Relaxed structures: AgCu2Al4

Hydrostatic pressure was applied to AgCu2Al4. The atoms and the lattice relaxed at each pressure.

AgCu2Al4 (R-3m), relaxed in r2SCAN (VASP):
{"group": "R-3m", "cell": {"a": 2.786, "c": 46.113}, "sites": [["Ag", "3a", 0, 0, 0], ["Al", "6c", 0, 0, 0.1415], ["Al", "6c", 0, 0, 0.4243], ["Cu", "6c", 0, 0, 0.2852]]}

AgCu2Al4 (R-3m), relaxed in PBEsol (VASP):
{"group": "R-3m", "cell": {"a": 2.787, "c": 46.057}, "sites": [["Ag", "3a", 0, 0, 0], ["Al", "6c", 0, 0, 0.1412], ["Al", "6c", 0, 0, 0.4235], ["Cu", "6c", 0, 0, 0.2859]]}

AgCu2Al4 (R-3m), at 2 GPa, relaxed in r2SCAN (VASP):
{"group": "R-3m", "cell": {"a": 2.77, "c": 45.868}, "sites": [["Ag", "3a", 0, 0, 0], ["Al", "6c", 0, 0, 0.1415], ["Al", "6c", 0, 0, 0.4244], ["Cu", "6c", 0, 0, 0.2852]]}

AgCu2Al4 (R-3m), at 2 GPa, relaxed in PBEsol (VASP):
{"group": "R-3m", "cell": {"a": 2.769, "c": 45.8}, "sites": [["Ag", "3a", 0, 0, 0], ["Al", "6c", 0, 0, 0.1412], ["Al", "6c", 0, 0, 0.4237], ["Cu", "6c", 0, 0, 0.2859]]}

AgCu2Al4 (R-3m), at 4 GPa, relaxed in r2SCAN (VASP):
{"group": "R-3m", "cell": {"a": 2.755, "c": 45.627}, "sites": [["Ag", "3a", 0, 0, 0], ["Al", "6c", 0, 0, 0.1416], ["Al", "6c", 0, 0, 0.4245], ["Cu", "6c", 0, 0, 0.2851]]}

AgCu2Al4 (R-3m), at 4 GPa, relaxed in PBEsol (VASP):
{"group": "R-3m", "cell": {"a": 2.754, "c": 45.559}, "sites": [["Ag", "3a", 0, 0, 0], ["Al", "6c", 0, 0, 0.1413], ["Al", "6c", 0, 0, 0.4238], ["Cu", "6c", 0, 0, 0.2858]]}

AgCu2Al4 (R-3m), at 6 GPa, relaxed in r2SCAN (VASP):
{"group": "R-3m", "cell": {"a": 2.74, "c": 45.411}, "sites": [["Ag", "3a", 0, 0, 0], ["Al", "6c", 0, 0, 0.1416], ["Al", "6c", 0, 0, 0.4246], ["Cu", "6c", 0, 0, 0.2851]]}

AgCu2Al4 (R-3m), at 6 GPa, relaxed in PBEsol (VASP):
{"group": "R-3m", "cell": {"a": 2.739, "c": 45.336}, "sites": [["Ag", "3a", 0, 0, 0], ["Al", "6c", 0, 0, 0.1413], ["Al", "6c", 0, 0, 0.424], ["Cu", "6c", 0, 0, 0.2857]]}

AgCu2Al4 (R-3m), at 8 GPa, relaxed in r2SCAN (VASP):
{"group": "R-3m", "cell": {"a": 2.727, "c": 45.205}, "sites": [["Ag", "3a", 0, 0, 0], ["Al", "6c", 0, 0, 0.1416], ["Al", "6c", 0, 0, 0.4247], ["Cu", "6c", 0, 0, 0.2851]]}

AgCu2Al4 (R-3m), at 8 GPa, relaxed in PBEsol (VASP):
{"group": "R-3m", "cell": {"a": 2.726, "c": 45.127}, "sites": [["Ag", "3a", 0, 0, 0], ["Al", "6c", 0, 0, 0.1414], ["Al", "6c", 0, 0, 0.4241], ["Cu", "6c", 0, 0, 0.2857]]}
